Trigonal LuCu2InO4 from first principles

LuCu2InO4 was built from ScCu2InO4 (P-3m1; itself made from CuInO2 by substitution) by replacing Sc by Lu.

Structure relaxed by PBE in our DFT code. Also run on that structure: the hybrid HSE06 (VASP). Relaxed separately: PBE+U (GPAW; U = 5.0 eV on Cu 3d) and the machine-learned potential MACE-MPA-0.

Computing times, on virtual CPUs of a shared Intel Xeon (Granite Rapids) server
Method | k-points | One run
PBE (our DFT code) | 8×8×2 | 37 s on 1 CPU
PBE+U (GPAW) | 8×8×2 | not given
r2SCAN+D3(BJ) (our DFT code) | 8×8×2 | 48 s on 1 CPU
HSE06 (VASP) | 5×5×1 | not given
MACE-MPA-0 | n/a | under 1 s on 1 CPU
One run is the wall time to compute the 8-atom cell from scratch, at fixed geometry with those k-points, plus any analysis of its bands, orbitals and charges, which differs between methods.

The crystal is trigonal (P-3m1). Its primitive cell in fractional coordinates:
a, b, c = 3.416, 3.416, 11.546 Å; α, β, γ = 90°, 90°, 120°
O 0.3333 0.6667 0.0914
O 0.6667 0.3333 0.5901
O 0.3333 0.6667 0.4099
O 0.6667 0.3333 0.9086
Lu 0 0 0
Cu 0.6667 0.3333 0.7498
Cu 0.3333 0.6667 0.2502
In 0 0 0.5

Lu has 6 O at 2.24 Å; In has 6 O at 2.23 Å.

At 0 K, PBE finds no imaginary vibration at the zone centre.

Property | Method and value
Band gap (eV) | PBE gives 0.53, HSE06 gives 1.84, PBE+U gives 0.78
Formation energy (eV/atom) | PBE gives −1.723, MACE-MPA-0 gives −1.939
Volume per atom (Å³) | PBE gives 14.59, PBE+U gives 14.65, MACE-MPA-0 gives 14.63
Bulk modulus (GPa) | PBE gives 120, MACE-MPA-0 gives 117
Harmonic-mean electron mass (m_e) | PBE gives 0.472
Shear modulus (GPa) | PBE gives 37, MACE-MPA-0 gives 35
Debye temperature from elasticity (K) | PBE gives 318, MACE-MPA-0 gives 312
Highest TO phonon at Γ (cm⁻¹) | PBE gives 700, MACE-MPA-0 gives 672

In PBE the gap is indirect; the valence edge is mainly Cu d; the conduction edge is mainly In s, Cu d and O s.